Mg4BiSbAs2O12 (Amm2)

Mg4BiSbAs2O12 was modelled from Mg2BiAsO6 (Cmcm) by replacing 50% of the Bi by Sb in an ordered pattern.

r2SCAN: meta-GGA DFT (our DFT code), gave the structure
HSE06: hybrid DFT (VASP), at the r2SCAN geometry
PBEsol: plane-wave DFT (our DFT code), relaxed for itself

Computing times, on virtual CPUs of a shared AMD EPYC server
Method | k-points | One run
r2SCAN (our DFT code) | 3×3×4 | 67 s on 1 CPU
PBEsol (our DFT code) | 3×3×4 | 40 s on 1 CPU
r2SCAN+D4 (our DFT code) | 3×3×4 | 43 s on 1 CPU
mBEEF (VASP) | 3×3×4 | not given
HSE06 (VASP) | 2×2×2 | not given
DD-PBE0 (VASP) | 2×2×2 | not given
One run is the wall time to compute the 20-atom cell from scratch, at fixed geometry with those k-points, plus any analysis of its bands, orbitals and charges, which differs between methods. One run of DD-PBE0 (VASP) leaves out the run for its permittivity.

Spin-orbit coupling is left out of the properties listed below, though the crystal holds Bi and Sb.

The crystal is orthorhombic (Amm2). Its primitive cell in extended XYZ format, in Å:
20
Lattice="3.9404 -6.1501 0 3.9404 6.1501 0 0 0 5.3642" pbc="T T T"
O 1.305 -0.004 2.704
O 6.576 -0.004 2.704
O 6.576 -0.004 5.343
O 1.305 -0.004 5.343
O 3.94 -1.416 2.697
O 3.94 1.452 2.651
O 3.94 1.452 0.031
O 3.94 -1.416 5.349
O 5.307 3.389 4.023
O 2.531 -3.322 1.341
O 5.349 -3.322 1.341
O 2.573 3.389 4.023
Mg 5.456 -1.147 4.023
Mg 2.385 1.146 1.341
Mg 5.496 1.146 1.341
Mg 2.424 -1.147 4.023
As 3.94 2.448 4.023
As 3.94 -2.438 1.341
Sb 3.94 -5.161 4.023
Bi 3.94 4.963 1.341

At 0 K, r2SCAN finds it unstable, with imaginary vibration at the zone centre (down to 36i cm⁻¹).

Property | Method and value
Band gap (eV) | r2SCAN gives 3.73, HSE06 gives 4.47, PBEsol gives 3.21
Formation energy (eV/atom) | r2SCAN gives −2.085, PBEsol gives −1.949
Volume per atom (Å³) | r2SCAN gives 13.00, PBEsol gives 13.04
Harmonic-mean electron mass (m_e) | r2SCAN gives 0.821, PBEsol gives 0.777

In r2SCAN the gap is direct; the valence edge is mainly O p. Local-orbital PBEsol in the program CP2K has no result, as its relaxation didn't settle in 14 steps.